Relaxed structures: GaSe

The amount of Bi in strained GaSe was varied, by putting it in place of one Se atom in cells of 32 and 8 atoms. In each cell the atoms and the lattice normal to the strained plane relaxed.

GaSe (P63/mmc), under -0.8% of biaxial strain in the (0001) plane, relaxed in PBE+D3(BJ) (GPAW):
{"group": "P6_3/mmc", "cell": {"a": 3.737, "c": 16.071}, "sites": [["Ga", "4f", "1/3", "2/3", 0.1738], ["Se", "4f", "1/3", "2/3", 0.5988]]}

Bi substituting for Se in GaSe (P63/mmc), under -0.8% of biaxial strain in the (0001) plane, 6.25% Bi, spin-polarized, relaxed in PBE+D3(BJ) (GPAW):
{"group": "P3m1", "cell": {"a": 7.474, "c": 16.448}, "sites": [["Bi", "1a", 0, 0, 0.5736], ["Ga", "1a", 0, 0, 0.1721], ["Ga", "1a", 0, 0, 0.321], ["Ga", "1c", "2/3", "1/3", 0.679], ["Ga", "1c", "2/3", "1/3", 0.8285], ["Ga", "3d", 0.1624, 0.3247, 0.6817], ["Ga", "3d", 0.1671, 0.3342, 0.8304], ["Ga", "3d", 0.5007, 0.0013, 0.1721], ["Ga", "3d", 0.5014, 0.0028, 0.321], ["Se", "1a", 0, 0, 0.9037], ["Se", "1c", "2/3", "1/3", 0.0982], ["Se", "1c", "2/3", "1/3", 0.3966], ["Se", "3d", 0.0024, 0.5012, 0.6072], ["Se", "3d", 0.1668, 0.3336, 0.0993], ["Se", "3d", 0.1675, 0.3349, 0.394], ["Se", "3d", 0.5008, 0.0016, 0.9034]]}

Bi substituting for Se in GaSe (P63/mmc), under -0.8% of biaxial strain in the (0001) plane, 25% Bi, relaxed in PBE+D3(BJ) (GPAW):
8
Lattice="1.8684 -3.2361 0 1.8684 3.2361 0 0 0 16.7735" pbc="T T T"
Se 1.868 -1.079 1.657
Ga 1.868 1.079 2.857
Ga 1.868 1.079 5.307
Se 1.868 -1.079 6.523
Bi 1.868 1.079 9.813
Ga 1.868 -1.079 11.608
Ga 1.868 -1.079 14.058
Se 1.868 1.079 15.273
